NbWTi2O8 (C222)

The starting structure is that of TiO2 (I4_1/amd), with 1/4 of the Ti replaced by W and 1/4 of the Ti replaced by Nb in one ordered arrangement.

r2SCAN: meta-GGA DFT (VASP), gave the structure
MACE-MPA-0: machine-learned potential, relaxed for itself

Computing times, on virtual CPUs of a shared Intel Xeon server
Method | k-points | One run
r2SCAN (VASP) | 7×7×6 | not given
r2SCAN (GPAW) | 7×7×6 | 5.9 min on 8 CPUs
LAK (VASP) | 7×7×6 | not given
MACE-MPA-0 | n/a | under 1 s on 1 CPU
One run is the wall time to compute the 12-atom cell from scratch, at fixed geometry with those k-points, plus any analysis of its bands, orbitals and charges, which differs between methods.

The density of states is a broadened average over interpolated bands, and can be 20% or more from the value at the Fermi level itself.

The crystal is orthorhombic (C222). Its primitive cell in fractional coordinates:
a, b, c = 5.21, 5.21, 5.57 Å; α, β, γ = 90°, 90°, 115.37°
O 0.733 0.267 0.5
O 0.2339 0.2614 0.7526
O 0.267 0.733 0.5
O 0.7661 0.7386 0.7526
O 0.2314 0.7686 0
O 0.7386 0.7661 0.2474
O 0.7686 0.2314 0
O 0.2614 0.2339 0.2474
Ti 0 0.5 0.751
Ti 0.5 0 0.249
Nb 0.5 0.5 0.5
W 0 0 0

Property | Method and value
Formation energy (eV/atom) | r2SCAN gives −2.794
Volume per atom (Å³) | r2SCAN gives 11.38, MACE-MPA-0 gives 12.71
Density of states within 0.4 eV of E_F (states/eV per atom) | r2SCAN gives 0.44

It has no band gap in r2SCAN, and the states at the Fermi level are mainly Ti d and W d.

At 0 K, MACE-MPA-0 finds it unstable, with imaginary vibration at the zone centre (down to 39i cm⁻¹).